Relaxed structures: Sr2Zn3Ga5

One point defect at a time was put into Sr2Zn3Ga5: Zn vacancy (4-fold site); Zn vacancy (5-fold site); Sr vacancy. The perfect cell has 30 atoms. Its lattice was held, and the atoms relaxed.

Sr2Zn3Ga5 (P-4m2), relaxed in r2SCAN+D3(BJ)-ATM:
{"group": "P-4m2", "cell": {"a": 4.318, "c": 10.773}, "sites": [["Ga", "1b", 0.5, 0.5, 0], ["Ga", "1c", 0.5, 0.5, 0.5], ["Ga", "1d", 0, 0, 0.5], ["Ga", "2g", 0, 0.5, 0.639], ["Sr", "2g", 0, 0.5, 0.2481], ["Zn", "1a", 0, 0, 0], ["Zn", "2g", 0, 0.5, 0.8719]]}

A neutral Zn vacancy (4-fold site) in Sr2Zn3Ga5 (P-4m2), 30-atom cell, relaxed in r2SCAN:
{"group": "C222", "cell": {"a": 6.139, "b": 18.417, "c": 10.82}, "sites": [["Ga", "2b", 0, 0.5, 0], ["Ga", "2c", 0, 0.5, 0.5], ["Ga", "2d", 0, 0, 0.5], ["Ga", "4g", 0, 0.1729, 0], ["Ga", "4h", 0, 0.1632, 0.5], ["Ga", "4h", 0, 0.3372, 0.5], ["Ga", "4k", 0.25, 0.25, 0.6324], ["Ga", "8l", 0.248, 0.0816, 0.3556], ["Sr", "4k", 0.25, 0.25, 0.2549], ["Sr", "8l", 0.249, 0.4167, 0.7599], ["Zn", "4g", 0, 0.3226, 0], ["Zn", "4k", 0.25, 0.25, 0.8618], ["Zn", "8l", 0.2463, 0.4138, 0.1152]]}

A neutral Zn vacancy (4-fold site) in Sr2Zn3Ga5 (P-4m2), 30-atom cell, relaxed in PBEsol:
{"group": "C222", "cell": {"a": 6.091, "b": 18.272, "c": 10.74}, "sites": [["Ga", "2b", 0, 0.5, 0], ["Ga", "2c", 0, 0.5, 0.5], ["Ga", "2d", 0, 0, 0.5], ["Ga", "4g", 0, 0.1732, 0], ["Ga", "4h", 0, 0.1628, 0.5], ["Ga", "4h", 0, 0.3376, 0.5], ["Ga", "4k", 0.25, 0.25, 0.6327], ["Ga", "8l", 0.2477, 0.0815, 0.3535], ["Sr", "4k", 0.25, 0.25, 0.2548], ["Sr", "8l", 0.2477, 0.4165, 0.7593], ["Zn", "4g", 0, 0.324, 0], ["Zn", "4k", 0.25, 0.25, 0.8618], ["Zn", "8l", 0.2494, 0.0851, 0.1147]]}

A neutral Zn vacancy (4-fold site) in Sr2Zn3Ga5 (P-4m2), 30-atom cell, relaxed in r2SCAN+D3(BJ)-ATM:
{"group": "C222", "cell": {"a": 6.106, "b": 18.318, "c": 10.773}, "sites": [["Ga", "2b", 0, 0.5, 0], ["Ga", "2c", 0, 0.5, 0.5], ["Ga", "2d", 0, 0, 0.5], ["Ga", "4g", 0, 0.1729, 0], ["Ga", "4h", 0, 0.1632, 0.5], ["Ga", "4h", 0, 0.3373, 0.5], ["Ga", "4k", 0.25, 0.25, 0.6326], ["Ga", "8l", 0.2479, 0.0816, 0.3551], ["Sr", "4k", 0.25, 0.25, 0.2547], ["Sr", "8l", 0.2487, 0.4167, 0.7599], ["Zn", "4g", 0, 0.323, 0], ["Zn", "4k", 0.25, 0.25, 0.8617], ["Zn", "8l", 0.2477, 0.4142, 0.1152]]}

A neutral Zn vacancy (5-fold site) in Sr2Zn3Ga5 (P-4m2), 30-atom cell, relaxed in r2SCAN:
29
Lattice="4.341 -4.341 0 4.341 8.6819 0 0 0 10.8195" pbc="T T T"
Zn 6.511 4.341 1.255
Zn 2.21 -0.005 1.402
Zn 6.471 0.005 1.402
Sr 4.363 -2.165 2.678
Sr 4.319 2.165 2.678
Sr 4.341 6.511 2.72
Ga 6.511 4.341 3.825
Ga 2.167 -0.006 3.925
Ga 2.174 4.347 3.925
Ga 4.341 0 5.426
Ga 2.17 2.17 5.426
Ga 6.531 2.2 5.405
Ga 8.654 4.315 5.404
Ga 4.369 4.367 5.404
Ga 6.492 6.482 5.405
Ga 4.325 -2.196 6.921
Ga 4.357 2.196 6.921
Ga 4.341 6.511 6.982
Sr 2.182 -0.002 8.13
Sr 6.5 0.002 8.13
Sr 6.511 4.341 8.187
Zn 4.294 -2.218 9.488
Zn 4.388 2.218 9.488
Zn 4.341 0 10.817
Ga 6.635 2.114 10.779
Ga 2.17 2.17 10.816
Zn 4.273 4.515 10.8
Ga 6.387 6.568 10.779
Zn 4.409 8.508 10.8

A neutral Zn vacancy (5-fold site) in Sr2Zn3Ga5 (P-4m2), 30-atom cell, relaxed in PBEsol:
29
Lattice="4.3067 -4.3067 0 4.3067 8.6134 0 0 0 10.7404" pbc="T T T"
Zn 6.46 4.307 1.25
Zn 2.179 -0.014 1.379
Zn 6.435 0.014 1.379
Sr 4.326 -2.147 2.65
Sr 4.287 2.147 2.65
Sr 4.307 6.46 2.7
Ga 6.46 4.307 3.793
Ga 2.146 -0.011 3.883
Ga 2.16 4.317 3.883
Ga 4.307 0 5.383
Ga 2.153 2.153 5.382
Ga 6.496 2.181 5.383
Ga 4.333 4.349 5.383
Ga 8.587 4.265 5.383
Ga 6.424 6.432 5.383
Ga 4.288 -2.178 6.886
Ga 4.326 2.178 6.886
Ga 4.307 6.46 7.031
Sr 2.177 0.014 8.072
Sr 6.437 -0.014 8.072
Sr 6.46 4.307 8.113
Zn 4.246 -2.213 9.431
Zn 4.367 2.213 9.431
Zn 4.307 0 10.735
Ga 6.633 2.11 10.663
Ga 2.153 2.153 10.736
Zn 4.256 4.499 10.689
Ga 6.287 6.503 10.663
Zn 4.357 8.421 10.689

A neutral Zn vacancy (5-fold site) in Sr2Zn3Ga5 (P-4m2), 30-atom cell, relaxed in r2SCAN+D3(BJ)-ATM:
29
Lattice="4.3177 -4.3177 0 4.3177 8.6353 0 0 0 10.7734" pbc="T T T"
Zn 6.476 4.318 1.251
Zn 2.197 -0.007 1.396
Zn 6.438 0.007 1.396
Sr 4.339 -2.154 2.664
Sr 4.296 2.154 2.664
Sr 4.318 6.476 2.706
Ga 6.476 4.318 3.807
Ga 2.154 -0.007 3.905
Ga 2.164 4.324 3.905
Ga 4.318 0 5.402
Ga 2.159 2.159 5.402
Ga 6.499 2.188 5.385
Ga 4.346 4.347 5.385
Ga 8.607 4.288 5.385
Ga 6.453 6.447 5.385
Ga 4.302 -2.184 6.895
Ga 4.334 2.184 6.895
Ga 4.318 6.476 6.973
Sr 2.171 0 8.097
Sr 6.464 0 8.097
Sr 6.476 4.318 8.152
Zn 4.269 -2.208 9.447
Zn 4.366 2.208 9.447
Ga 6.605 2.105 10.728
Zn 4.253 4.496 10.747
Ga 6.348 6.53 10.728
Zn 4.383 8.457 10.747
Zn 4.318 0 10.77
Ga 2.159 2.159 10.769

A neutral Sr vacancy in Sr2Zn3Ga5 (P-4m2), 30-atom cell, relaxed in r2SCAN:
29
Lattice="4.341 -4.341 0 4.341 8.6819 0 0 0 10.8195" pbc="T T T"
Ga 2.179 -2.163 0.023
Zn 4.341 0 0.006
Ga 2.17 2.17 0.009
Ga 6.502 2.163 0.023
Zn 2.169 -0.018 1.408
Zn 6.513 0.018 1.408
Zn 6.511 4.341 1.388
Sr 4.337 -2.17 2.706
Sr 4.345 2.17 2.706
Ga 2.118 -0.053 3.906
Ga 6.511 4.341 3.864
Ga 2.223 4.394 3.906
Ga 4.341 0 5.398
Ga 2.17 2.17 5.397
Ga 6.552 2.196 5.387
Ga 8.656 4.3 5.387
Ga 4.367 4.382 5.387
Ga 6.47 6.486 5.387
Ga 4.33 -2.187 6.895
Ga 4.352 2.187 6.895
Ga 4.341 6.511 6.952
Sr 2.177 0.002 8.119
Sr 6.505 -0.002 8.119
Sr 6.511 4.341 8.166
Zn 4.353 -2.138 9.423
Zn 4.329 2.138 9.423
Zn 4.341 6.511 9.474
Zn 0.023 0.01 10.812
Zn 4.318 4.331 10.812

A neutral Sr vacancy in Sr2Zn3Ga5 (P-4m2), 30-atom cell, relaxed in PBEsol:
29
Lattice="4.3067 -4.3067 0 4.3067 8.6134 0 0 0 10.7404" pbc="T T T"
Ga 2.157 -2.144 0.021
Zn 4.307 0 0.009
Ga 6.456 2.144 0.021
Ga 2.153 2.153 0.009
Zn 2.15 -0.014 1.396
Zn 6.463 0.014 1.396
Zn 6.46 4.307 1.37
Sr 4.305 -2.15 2.682
Sr 4.309 2.15 2.682
Ga 6.46 4.307 3.821
Ga 2.098 -0.055 3.866
Ga 2.208 4.362 3.866
Ga 4.307 0 5.355
Ga 2.153 2.153 5.355
Ga 6.492 2.18 5.352
Ga 4.334 4.338 5.353
Ga 8.586 4.275 5.353
Ga 6.428 6.433 5.352
Ga 4.298 -2.166 6.862
Ga 4.315 2.166 6.862
Ga 4.307 6.46 6.91
Sr 2.159 0.003 8.062
Sr 6.454 -0.003 8.062
Sr 6.46 4.307 8.107
Zn 4.317 -2.123 9.357
Zn 4.296 2.123 9.357
Zn 4.307 6.46 9.397
Zn 0.021 0.009 10.732
Zn 4.286 4.298 10.732

A neutral Sr vacancy in Sr2Zn3Ga5 (P-4m2), 30-atom cell, relaxed in r2SCAN+D3(BJ)-ATM:
29
Lattice="4.3177 -4.3177 0 4.3177 8.6353 0 0 0 10.7734" pbc="T T T"
Ga 2.165 -2.153 0.023
Zn 4.318 0 0.006
Ga 2.159 2.159 0.009
Ga 6.47 2.153 0.023
Zn 2.155 -0.019 1.402
Zn 6.481 0.019 1.402
Zn 6.476 4.318 1.385
Sr 4.313 -2.158 2.691
Sr 4.322 2.158 2.691
Ga 6.476 4.318 3.845
Ga 2.105 -0.054 3.884
Ga 2.212 4.372 3.884
Ga 4.318 0 5.374
Ga 2.159 2.159 5.373
Ga 6.517 2.184 5.364
Ga 8.61 4.278 5.364
Ga 4.343 4.358 5.364
Ga 6.436 6.452 5.364
Ga 4.307 -2.175 6.87
Ga 4.329 2.175 6.87
Ga 4.318 6.476 6.925
Sr 2.165 0.002 8.087
Sr 6.47 -0.002 8.087
Sr 6.476 4.318 8.132
Zn 4.329 -2.128 9.383
Zn 4.306 2.128 9.383
Zn 4.318 6.476 9.431
Zn 0.02 0.008 10.767
Zn 4.297 4.31 10.767
